Relaxed structures: Pb7Se6Te

One point defect at a time was put into Pb7Se6Te: Se vacancy (site 2 of 3); Pb vacancy (site 4 of 4). The perfect cell has 28 atoms. Its lattice was held, and the atoms relaxed.

Pb7Se6Te (P-1), relaxed in r2SCAN:
{"group": "P-1", "cell": {"a": 6.241, "b": 7.63, "c": 9.847, "alpha": 97.41, "beta": 90.0, "gamma": 114.14}, "sites": [["Pb", "1a", 0, 0, 0], ["Pb", "2i", 0.1432, 0.2863, 0.4253], ["Pb", "2i", 0.2775, 0.5554, 0.8536], ["Pb", "2i", 0.4266, 0.8534, 0.2956], ["Se", "2i", 0.0679, 0.1361, 0.711], ["Se", "2i", 0.2147, 0.4302, 0.1442], ["Se", "2i", 0.356, 0.712, 0.5762], ["Te", "1d", 0.5, 0, 0]]}

Pb7Se6Te (P-1), relaxed in PBEsol:
{"group": "P-1", "cell": {"a": 6.163, "b": 7.535, "c": 9.724, "alpha": 82.57, "beta": 90.0, "gamma": 65.86}, "sites": [["Pb", "1a", 0, 0, 0], ["Pb", "2i", 0.1437, 0.7128, 0.4265], ["Pb", "2i", 0.2776, 0.4448, 0.8542], ["Pb", "2i", 0.4265, 0.147, 0.2957], ["Se", "2i", 0.0676, 0.8644, 0.711], ["Se", "2i", 0.2145, 0.57, 0.144], ["Se", "2i", 0.3561, 0.2878, 0.5768], ["Te", "1d", 0.5, 0, 0]]}

A neutral Se vacancy (site 2 of 3) in Pb7Se6Te (P-1), 28-atom cell, relaxed in r2SCAN:
27
Lattice="6.9625 -3.1203 0 5.57 3.1203 9.7485 -1.3925 -6.2405 9.7484" pbc="T T T"
Se 5.695 -3.056 2.861
Se 1.437 -3.055 4.12
Pb 1.415 -0.111 4.093
Pb 4.267 -2.801 5.59
Pb 6.746 -0.187 6.678
Pb 0.015 -3.204 6.901
Se 6.915 -3.082 6.926
Pb 2.687 -6.325 8.332
Pb 9.619 -3.189 8.417
Se 2.79 -3.044 8.35
Se 9.783 0.056 8.37
Te 5.601 0.041 9.69
Te 5.565 -6.2 9.791
Pb 5.525 -3.11 9.752
Se 8.399 -3.069 11.1
Se 1.459 -6.218 11.199
Pb 1.5 -3.207 11.171
Pb 8.449 -0.035 11.163
Se 4.24 -3.061 12.565
Pb 4.175 -0.086 12.632
Pb 4.117 -6.356 12.796
Se 6.987 -6.175 13.875
Pb 6.954 -3.184 13.916
Pb 9.712 -6.15 15.368
Se 9.731 -3.272 15.358
Se 5.54 -3.073 16.659
Pb 11.089 -6.214 19.411

A neutral Se vacancy (site 2 of 3) in Pb7Se6Te (P-1), 28-atom cell, relaxed in PBEsol:
27
Lattice="6.8766 -3.0814 -0.0011 5.4997 3.0814 9.6245 -1.3769 -6.1628 9.6256" pbc="T T T"
Se 5.608 -3.066 2.817
Se 1.415 -3.069 4.096
Pb 1.466 -0.051 4.127
Pb 4.134 -2.911 5.503
Pb 6.834 -0.058 6.704
Pb 0.014 -3.105 6.831
Se 6.833 -3.085 6.839
Pb 2.631 -6.174 8.224
Se 2.749 -3.072 8.225
Pb 9.536 -3.106 8.19
Se 9.575 -0.002 8.206
Pb 5.498 -3.088 9.621
Te 5.518 0.002 9.585
Te 5.451 -6.165 9.707
Se 8.297 -3.068 10.95
Se 1.389 -6.164 11.039
Pb 1.482 -3.107 11.019
Pb 8.38 -0.002 11.042
Se 4.168 -3.079 12.402
Pb 10.986 -3.103 12.46
Pb 4.023 -6.217 12.624
Se 6.898 -6.153 13.686
Pb 6.888 -3.099 13.705
Pb 9.603 -6.066 15.135
Se 9.599 -3.099 15.165
Se 5.444 -3.086 16.452
Pb 10.969 -6.165 19.205

A neutral Pb vacancy (site 4 of 4) in Pb7Se6Te (P-1), 28-atom cell, relaxed in r2SCAN:
{"group": "P-1", "cell": {"a": 7.63, "b": 11.653, "c": 11.658, "alpha": 60.06, "beta": 83.69, "gamma": 70.93}, "sites": [["Pb", "1h", 0.5, 0.5, 0.5], ["Pb", "2i", 0.0021, 0.2829, 0.139], ["Pb", "2i", 0.0059, 0.1392, 0.5697], ["Pb", "2i", 0.0106, 0.4296, 0.7164], ["Pb", "2i", 0.4888, 0.066, 0.7911], ["Pb", "2i", 0.4895, 0.3536, 0.936], ["Pb", "2i", 0.4998, 0.7851, 0.6452], ["Se", "2i", 0.2374, 0.4616, 0.1093], ["Se", "2i", 0.244, 0.3227, 0.5424], ["Se", "2i", 0.251, 0.6122, 0.6764], ["Se", "2i", 0.2532, 0.0323, 0.39], ["Se", "2i", 0.2591, 0.1862, 0.9626], ["Se", "2i", 0.2657, 0.8862, 0.8117], ["Te", "2i", 0.2391, 0.7588, 0.2408]]}

A neutral Pb vacancy (site 4 of 4) in Pb7Se6Te (P-1), 28-atom cell, relaxed in PBEsol:
{"group": "P-1", "cell": {"a": 7.535, "b": 11.505, "c": 11.512, "alpha": 60.07, "beta": 83.71, "gamma": 70.94}, "sites": [["Pb", "1h", 0.5, 0.5, 0.5], ["Pb", "2i", 0.0017, 0.2823, 0.1398], ["Pb", "2i", 0.0077, 0.1384, 0.5695], ["Pb", "2i", 0.0091, 0.4307, 0.7159], ["Pb", "2i", 0.4881, 0.0657, 0.7923], ["Pb", "2i", 0.4901, 0.3552, 0.9349], ["Pb", "2i", 0.4986, 0.2153, 0.3553], ["Se", "2i", 0.2393, 0.4633, 0.1091], ["Se", "2i", 0.2448, 0.3223, 0.5412], ["Se", "2i", 0.2513, 0.6117, 0.6771], ["Se", "2i", 0.254, 0.0319, 0.3899], ["Se", "2i", 0.2572, 0.1847, 0.963], ["Se", "2i", 0.2622, 0.8863, 0.8128], ["Te", "2i", 0.2386, 0.7603, 0.2398]]}
